Relaxed structures: Zn2STe

Biaxial strain was applied to Zn2STe in the (001) plane. Positive strain is tensile. The atoms and the rest of the lattice relaxed, so that the only stress is the imposed one.

Zn2STe (P-4m2), relaxed in PBEsol+D3(BJ)+U (VASP):
{"group": "P-4m2", "cell": {"a": 3.987, "c": 5.584}, "sites": [["S", "1c", 0.5, 0.5, 0.5], ["Te", "1a", 0, 0, 0], ["Zn", "2g", 0, 0.5, 0.2838]]}

Zn2STe (P-4m2), relaxed in LAK (VASP):
{"group": "P-4m2", "cell": {"a": 4.146, "c": 5.815}, "sites": [["S", "1c", 0.5, 0.5, 0.5], ["Te", "1a", 0, 0, 0], ["Zn", "2g", 0, 0.5, 0.281]]}

Zn2STe (P-4m2), -1.5% biaxial strain in the (001) plane, relaxed in PBEsol (Quantum ESPRESSO):
{"group": "P-4m2", "cell": {"a": 3.991, "c": 5.788}, "sites": [["S", "1c", 0.5, 0.5, 0.5], ["Te", "1a", 0, 0, 0], ["Zn", "2g", 0, 0.5, 0.2822]]}

Zn2STe (P-4m2), -1.5% biaxial strain in the (001) plane, relaxed in PBEsol+D3(BJ)+U (VASP):
{"group": "P-4m2", "cell": {"a": 3.927, "c": 5.685}, "sites": [["S", "1c", 0.5, 0.5, 0.5], ["Te", "1a", 0, 0, 0], ["Zn", "2g", 0, 0.5, 0.2833]]}

Zn2STe (P-4m2), -1.5% biaxial strain in the (001) plane, relaxed in LAK (VASP):
{"group": "P-4m2", "cell": {"a": 4.084, "c": 5.912}, "sites": [["S", "1c", 0.5, 0.5, 0.5], ["Te", "1a", 0, 0, 0], ["Zn", "2g", 0, 0.5, 0.2806]]}

Zn2STe (P-4m2), +1.5% biaxial strain in the (001) plane, relaxed in PBEsol (Quantum ESPRESSO):
{"group": "P-4m2", "cell": {"a": 4.112, "c": 5.585}, "sites": [["S", "1c", 0.5, 0.5, 0.5], ["Te", "1a", 0, 0, 0], ["Zn", "2g", 0, 0.5, 0.2829]]}

Zn2STe (P-4m2), +1.5% biaxial strain in the (001) plane, relaxed in PBEsol+D3(BJ)+U (VASP):
{"group": "P-4m2", "cell": {"a": 4.047, "c": 5.48}, "sites": [["S", "1c", 0.5, 0.5, 0.5], ["Te", "1a", 0, 0, 0], ["Zn", "2g", 0, 0.5, 0.2843]]}

Zn2STe (P-4m2), +1.5% biaxial strain in the (001) plane, relaxed in LAK (VASP):
{"group": "P-4m2", "cell": {"a": 4.208, "c": 5.741}, "sites": [["S", "1c", 0.5, 0.5, 0.5], ["Te", "1a", 0, 0, 0], ["Zn", "2g", 0, 0.5, 0.2807]]}

Zn2STe (P-4m2), +3% biaxial strain in the (001) plane, relaxed in PBEsol (Quantum ESPRESSO):
{"group": "P-4m2", "cell": {"a": 4.173, "c": 5.478}, "sites": [["S", "1c", 0.5, 0.5, 0.5], ["Te", "1a", 0, 0, 0], ["Zn", "2g", 0, 0.5, 0.2834]]}

Zn2STe (P-4m2), +3% biaxial strain in the (001) plane, relaxed in PBEsol+D3(BJ)+U (VASP):
{"group": "P-4m2", "cell": {"a": 4.107, "c": 5.37}, "sites": [["S", "1c", 0.5, 0.5, 0.5], ["Te", "1a", 0, 0, 0], ["Zn", "2g", 0, 0.5, 0.2851]]}

Zn2STe (P-4m2), +3% biaxial strain in the (001) plane, relaxed in LAK (VASP):
{"group": "P-4m2", "cell": {"a": 4.27, "c": 5.63}, "sites": [["S", "1c", 0.5, 0.5, 0.5], ["Te", "1a", 0, 0, 0], ["Zn", "2g", 0, 0.5, 0.2802]]}

Zn2STe (P-4m2), +3% biaxial strain in the (001) plane, other dimensions held, relaxed in PBEsol (Quantum ESPRESSO):
{"group": "P-4m2", "cell": {"a": 4.173, "c": 5.688}, "sites": [["S", "1c", 0.5, 0.5, 0.5], ["Te", "1a", 0, 0, 0], ["Zn", "2g", 0, 0.5, 0.2815]]}

Zn2STe (P-4m2), +3% biaxial strain in the (001) plane, other dimensions held, relaxed in PBEsol+D3(BJ)+U (VASP):
{"group": "P-4m2", "cell": {"a": 4.107, "c": 5.584}, "sites": [["S", "1c", 0.5, 0.5, 0.5], ["Te", "1a", 0, 0, 0], ["Zn", "2g", 0, 0.5, 0.2829]]}

Zn2STe (P-4m2), +3% biaxial strain in the (001) plane, other dimensions held, relaxed in LAK (VASP):
{"group": "P-4m2", "cell": {"a": 4.27, "c": 5.815}, "sites": [["S", "1c", 0.5, 0.5, 0.5], ["Te", "1a", 0, 0, 0], ["Zn", "2g", 0, 0.5, 0.2795]]}
